Relaxed structures: BaMg2Au2

In BaMg2Au2, every Ba atom was replaced by Ca or Eu. Each began in the structure of BaMg2Au2, and the atoms and the lattice relaxed within its symmetry.

BaMg2Au2 (I4/mmm), relaxed in PBEsol (VASP):
{"group": "I4/mmm", "cell": {"a": 4.43, "c": 12.458}, "sites": [["Au", "4e", 0, 0, 0.3832], ["Ba", "2a", 0, 0, 0], ["Mg", "4d", 0, 0.5, 0.25]]}

BaMg2Au2 (I4/mmm), relaxed in vdW-DF3-opt2 (Quantum ESPRESSO):
{"group": "I4/mmm", "cell": {"a": 4.452, "c": 12.633}, "sites": [["Au", "4e", 0, 0, 0.3804], ["Ba", "2a", 0, 0, 0], ["Mg", "4d", 0, 0.5, 0.25]]}

BaMg2Au2 (I4/mmm), relaxed in vdW-DF-C09 (SIESTA):
{"group": "I4/mmm", "cell": {"a": 4.441, "c": 12.551}, "sites": [["Au", "4e", 0, 0, 0.3836], ["Ba", "2a", 0, 0, 0], ["Mg", "4d", 0, 0.5, 0.25]]}

CaMg2Au2 (I4/mmm), relaxed in PBEsol (VASP):
{"group": "I4/mmm", "cell": {"a": 4.205, "c": 12.37}, "sites": [["Au", "4e", 0, 0, 0.3904], ["Ca", "2a", 0, 0, 0], ["Mg", "4d", 0, 0.5, 0.25]]}

CaMg2Au2 (I4/mmm), relaxed in vdW-DF3-opt2 (Quantum ESPRESSO):
{"group": "I4/mmm", "cell": {"a": 4.215, "c": 12.457}, "sites": [["Au", "4e", 0, 0, 0.3894], ["Ca", "2a", 0, 0, 0], ["Mg", "4d", 0, 0.5, 0.25]]}

CaMg2Au2 (I4/mmm), relaxed in vdW-DF-C09 (SIESTA):
{"group": "I4/mmm", "cell": {"a": 4.204, "c": 12.451}, "sites": [["Au", "4e", 0, 0, 0.3907], ["Ca", "2a", 0, 0, 0], ["Mg", "4d", 0, 0.5, 0.25]]}

EuMg2Au2 (I4/mmm), spin-polarized, relaxed in r2SCAN (VASP):
{"group": "I4/mmm", "cell": {"a": 4.275, "c": 12.449}, "sites": [["Au", "4e", 0, 0, 0.3876], ["Eu", "2a", 0, 0, 0], ["Mg", "4d", 0, 0.5, 0.25]]}

CaMg2Au2 (I4/mmm), held on the lattice of BaMg2Au2, relaxed in PBEsol (VASP):
{"group": "I4/mmm", "cell": {"a": 4.43, "c": 12.458}, "sites": [["Au", "4e", 0, 0, 0.3881], ["Ca", "2a", 0, 0, 0], ["Mg", "4d", 0, 0.5, 0.25]]}

CaMg2Au2 (I4/mmm), held on the lattice of BaMg2Au2, relaxed in r2SCAN (VASP):
{"group": "I4/mmm", "cell": {"a": 4.461, "c": 12.658}, "sites": [["Au", "4e", 0, 0, 0.3867], ["Ca", "2a", 0, 0, 0], ["Mg", "4d", 0, 0.5, 0.25]]}
